Computed properties of PtPdAgSb (F-43m)

The starting structure is a calculated one from the Alexandria database (agm001298613).

r2SCAN: meta-GGA DFT (our DFT code), gave the structure
HSE06: hybrid DFT (our DFT code), relaxed for itself
PBEsol: plane-wave DFT (our DFT code), relaxed for itself
RPA@r2SCAN: random-phase approximation (VASP), at the r2SCAN geometry

Computing times, on virtual CPUs of a shared AMD EPYC server
Method | k-points | One run
r2SCAN (our DFT code) | 10×10×10 | 38 s on 1 CPU
r2SCAN (GPAW) | 10×10×10 | not given
PBEsol (our DFT code) | 10×10×10 | 31 s on 1 CPU
LAK (VASP) | 10×10×10 | not given
HSE06 (our DFT code) | 8×8×8 | 86 s on 4 CPUs
HISS+SOC (our DFT code) | 8×8×8 | 3.4 min on 16 CPUs
RPA@r2SCAN (VASP) | n/a | not given
One run is the wall time to compute the 4-atom cell from scratch, at fixed geometry with those k-points, plus any analysis of its bands, orbitals and charges, which differs between methods. The RPA's time for a cell covers about twenty starts of its program, on the primitive cell and several k-meshes, which count as one run.

The RPA's numerical error is about 5 meV per atom in a crystal with a clear gap and 15 in one without, or at times three times that, so it doesn't resolve smaller differences. HSE06 tends to make a metal's bands too wide and its moments too large, so a GGA is often nearer to measurement. The density of states is a broadened average over interpolated bands, and can be 20% or more from the value at the Fermi level itself.

The crystal is cubic (F-43m). Its primitive cell in extended XYZ format, in Å:
4
Lattice="0 3.2548 3.2548 3.2548 0 3.2548 3.2548 3.2548 0" pbc="T T T"
Pd 0 0 0
Ag 4.882 4.882 4.882
Sb 1.627 1.627 1.627
Pt 3.255 3.255 3.255

Property | Method and value
Formation energy (eV/atom) | r2SCAN gives −0.218, HSE06 gives −0.357, PBEsol gives −0.224, RPA@r2SCAN gives −0.251
Volume per atom (Å³) | r2SCAN gives 17.24, HSE06 gives 17.17, PBEsol gives 16.82
Bulk modulus (GPa) | HSE06 gives 143, PBEsol gives 160
Density of states at E_F (states/eV per atom) | r2SCAN gives 0.38, HSE06 gives 0.35, PBEsol gives 0.40
Shear modulus (GPa) | HSE06 gives 16, PBEsol gives 21
Highest phonon at Γ (cm⁻¹) | r2SCAN gives 146, HSE06 gives 151, PBEsol gives 155

It has no band gap in r2SCAN. It has none in HSE06 or HISS+SOC either.

At 0 K, r2SCAN finds no imaginary vibration at the zone centre, though the machine-learned potential SevenNet-0 finds almost no stiffness against one strain.